Relaxed structures: NbFe2

One point defect at a time was put into NbFe2: Nb-on-Fe antisite; Nb vacancy. The perfect cell has 24 atoms. Its lattice was held, and the atoms relaxed.

A neutral Nb-on-Fe antisite in NbFe2 (Fd-3m), 24-atom cell, spin-polarized, relaxed in r2SCAN:
{"group": "R-3m", "cell": {"a": 9.752, "c": 11.944}, "sites": [["Fe", "9d", 0, 0.5, 0.5], ["Fe", "18f", 0, 0.2494, 0], ["Fe", "18h", 0.0845, 0.1691, 0.6705], ["Nb", "3b", 0, 0, 0.5], ["Nb", "6c", 0, 0, 0.1239], ["Nb", "18h", 0.0068, 0.5034, 0.8745]]}

A neutral Nb-on-Fe antisite in NbFe2 (Fd-3m), 24-atom cell, spin-polarized, relaxed in PBEsol:
{"group": "R-3m", "cell": {"a": 9.462, "c": 11.589}, "sites": [["Fe", "9d", 0, 0.5, 0.5], ["Fe", "18f", 0, 0.25, 0], ["Fe", "18h", 0.0857, 0.1715, 0.6702], ["Nb", "3b", 0, 0, 0.5], ["Nb", "6c", 0, 0, 0.1231], ["Nb", "18h", 0.0097, 0.5049, 0.8748]]}

A neutral Nb vacancy in NbFe2 (Fd-3m), 24-atom cell, spin-polarized, relaxed in r2SCAN:
{"group": "P-43m", "cell": {"a": 6.896}, "sites": [["Fe", "4e", 0.1249, 0.1249, 0.8751], ["Fe", "12i", 0.1257, 0.3754, 0.6246], ["Nb", "3d", 0, 0, 0.5], ["Nb", "4e", 0.2668, 0.2668, 0.2668]]}

A neutral Nb vacancy in NbFe2 (Fd-3m), 24-atom cell, spin-polarized, relaxed in PBEsol:
{"group": "P-43m", "cell": {"a": 6.691}, "sites": [["Fe", "4e", 0.1233, 0.1233, 0.8767], ["Fe", "12i", 0.1246, 0.3734, 0.6266], ["Nb", "3d", 0, 0, 0.5], ["Nb", "4e", 0.271, 0.271, 0.271]]}
